Cu2CdSnS2Se2 (Amm2)

Cu2CdSnS2Se2 was built from Cu2CdSnS2Se2 (Fmm2) by rearranging the S and Se atoms into a pattern of space group Amm2.

How was it computed?
Structure relaxed by HSE06 in the program VASP. Also run on that structure: G0W0@r2SCAN (VASP). Relaxed separately: r2SCAN (VASP).

Computing times, on virtual CPUs of a shared Intel Xeon server
Method | k-points | One run
HSE06 (VASP) | 2×2×2 | 8.5 min on 16 CPUs
r2SCAN (VASP) | 4×4×4 | 4.8 min on 12 CPUs
rMS-RPBEl (VASP) | 4×4×4 | 8.7 min on 6 CPUs
G0W0@r2SCAN (VASP) | 2×2×2 | 26 min on 16 CPUs
evGW0@r2SCAN (VASP) | 2×2×1 | 25 min on 16 CPUs
One run is the wall time to compute the 16-atom cell from scratch, at fixed geometry with those k-points, plus any analysis of its bands, orbitals and charges, which differs between methods. Semilocal runs correct the energies, forces and stresses of HSE06 (VASP) for a coarse k-mesh, and a single run's time leaves them out.

The G0W0@r2SCAN gap is rough, as its basis and k-mesh aren't fully converged. The formation energy's elemental references include the S8 molecule. The HSE06 k-mesh is coarse, which can put its gap about 0.1 eV off.

Where are the atoms?
{"space_group": "Amm2 (No. 38)", "abc_angstrom": [8.128, 8.126, 11.192], "angles": [90, 90, 90], "sites": [["S", "4c", 0.2658, 0, 0.8943], ["Se", "4c", 0.2471, 0, 0.3995], ["Cu", "8f", 0.2631, 0.2379, 0.01], ["S", "4e", 0.5, 0.262, 0.1251], ["Se", "4d", 0, 0.2437, 0.1201], ["Cd", "2b", 0.5, 0, 0.252], ["Cd", "2a", 0, 0, 0.7677], ["Sn", "2b", 0.5, 0, 0.7582], ["Sn", "2a", 0, 0, 0.2614]]}

What does the calculation predict?
Property | Method and value
Band gap (eV) | HSE06 gives 0.99, G0W0@r2SCAN gives 0.34, r2SCAN gives 0.12
Formation energy (eV/atom) | HSE06 gives −0.509, r2SCAN gives −0.488
Volume per atom (Å³) | HSE06 gives 23.10, r2SCAN gives 22.84

In HSE06 the valence edge is mainly Cu d and Se p. The self-consistent evGW0@r2SCAN in the program VASP gives a band gap of 0.32 eV.

What is known of its stability?
At 0 K, the machine-learned potential PET-MAD-S 1.6 finds no imaginary vibration in a supercell of 64 atoms.